Monoclinic Ta2Co2SiGe from first principles

This crystal was built from VPtGe (P21/m) by replacing V by Ta, then replacing 50% of the Ge by Si in an ordered pattern, then replacing Pt by Co.

How was it computed?
Structure relaxed by r2SCAN in our DFT code. Relaxed separately: the hybrid HSE06 (our DFT code) and PBEsol (our DFT code).

Computing times, on virtual CPUs of a shared AMD EPYC server
Method | k-points | One run
r2SCAN (our DFT code) | 9×11×6 | 2.1 min on 1 CPU
PBEsol (our DFT code) | 9×11×6 | 81 s on 1 CPU
MS1 (VASP) | 9×11×6 | not given
r2SCAN+rVV10 (our DFT code) | 9×11×6 | 74 s on 1 CPU
HSE06 (our DFT code) | 7×9×5 | 78 s on 4 CPUs
HISS (our DFT code) | 7×9×5 | 71 s on 4 CPUs
RPA@r2SCAN (VASP) | n/a | not given
One run is the wall time to compute the 6-atom cell from scratch, at fixed geometry with those k-points, plus any analysis of its bands, orbitals and charges, which differs between methods. The RPA's time for a cell covers about twenty starts of its program, on the primitive cell and several k-meshes, which count as one run.

The properties listed below are for a state with no moment on Co. HSE06 tends to make a metal's bands too wide and its moments too large, so a GGA is often nearer to measurement. The density of states is a broadened average over interpolated bands, and can be 20% or more from the value at the Fermi level itself.

Where are the atoms?
data_Ta2Co2SiGe
_symmetry_space_group_name_H-M 'Pm'
_symmetry_Int_Tables_number 6
_cell_length_a 4.153
_cell_length_b 3.347
_cell_length_c 6.224
_cell_angle_alpha 90
_cell_angle_beta 101.03
_cell_angle_gamma 90
loop_
_atom_site_label
_atom_site_fract_x
_atom_site_fract_y
_atom_site_fract_z
Ta1 0.2436 0.5 0.475
Ta2 0.7572 0 0.5172
Si1 0.6472 0.5 0.167
Ge1 0.3578 0 0.8355
Co1 0.8169 0.5 0.8402
Co2 0.1772 0 0.165

What is known of its stability?
At 0 K, the machine-learned potential MACE-MPA-0 finds it unstable, with imaginary vibration in a supercell of 24 atoms (down to 48i cm⁻¹). The RPA's numerical error is about 5 meV per atom in a crystal with a clear gap and 15 in one without, or at times three times that, so it doesn't resolve smaller differences. Its formation energies count from magnetic elements whose own energies can be 0.1 to 0.2 eV per atom off. In RPA@r2SCAN (VASP), at the r2SCAN geometry, this crystal's formation energy from the elements is −0.076 eV/atom.

What does the calculation predict?
Method | Formation energy (eV/atom) | Volume per atom (Å³) | Density of states at E_F (states/eV per atom)
r2SCAN | −0.030 | 14.15 | 0.68
HSE06 | 0.076 | 14.08 | 0.46
PBEsol | −0.186 | 13.91 | 0.76

It has no band gap in r2SCAN, and the states at the Fermi level are mainly Co d and Ta d. It has none in HSE06 or HISS either.